Tetragonal NaLi2KI4 from first principles

This crystal was derived from NaLi2AgI4 (I-42m) by replacing Ag by K.

Structure relaxed by r2SCAN in our DFT code. Also run on that structure: the hybrid HSE06 (our DFT code). Relaxed separately: PBEsol (our DFT code) and the machine-learned potential SevenNet-0.

Computing times, on virtual CPUs of a shared Intel Xeon server
Method | k-points | One run
r2SCAN (our DFT code) | 6×6×6 | 3.5 min on 1 CPU
PBEsol (our DFT code) | 6×6×6 | 2 min on 1 CPU
r2SCAN+SOC (our DFT code) | 6×6×6 | 4.7 min on 4 CPUs
mBEEF (VASP) | 6×6×6 | not given
DD-RSH-CAM (VASP) | 3×3×3 | not given
HSE06 (our DFT code) | 3×3×3 | 56 s on 2 CPUs
SevenNet-0 | n/a | under 1 s on 1 CPU
One run is the wall time to compute the 8-atom cell from scratch, at fixed geometry with those k-points, plus any analysis of its bands, orbitals and charges, which differs between methods. One run of DD-RSH-CAM (VASP) leaves out the run for its permittivity.

Spin-orbit coupling is left out of the properties listed below, though the crystal holds I. The formation energy's elemental references include the I2 molecule.

The crystal is tetragonal, I-42m (No. 121), with a = 6.871 Å, c = 14.170 Å. Its sites are Li 4d (0, 1/2, 1/4); Na 2a (0, 0, 0); K 2b (0, 0, 1/2); I 8i (0.229, 0.229, 0.1486). K has 4 I at 3.37 Å; Na has 4 I at 3.06 Å; Li has 4 I at 2.83 Å.

Band gap (eV): r2SCAN gives 4.40, HSE06 gives 4.81, PBEsol gives 3.78
Formation energy (eV/atom): r2SCAN gives −1.536, PBEsol gives −1.378, SevenNet-0 gives −1.384
Volume per atom (Å³): r2SCAN gives 41.81, PBEsol gives 40.50, SevenNet-0 gives 43.14
Mean static permittivity: r2SCAN gives 4.5, PBEsol gives 4.7
Bulk modulus (GPa): PBEsol gives 12, SevenNet-0 gives 11
Harmonic-mean electron mass (m_e): r2SCAN gives 0.383, PBEsol gives 0.364
Long-wavelength refractive index: r2SCAN gives 1.62, PBEsol gives 1.68
Shear modulus (GPa): PBEsol gives 1, SevenNet-0 gives 4
Highest TO phonon at Γ (cm⁻¹): r2SCAN gives 262, PBEsol gives 274, SevenNet-0 gives 257

In r2SCAN the gap is direct; the valence edge is mainly I p. The hybrid DD-RSH-CAM in the program VASP disagrees on the band gap, giving 6.51 eV. Local-orbital WC in the program SIESTA has no result, as its relaxation didn't settle in 14 steps.

At 0 K, r2SCAN finds no imaginary vibration at the zone centre.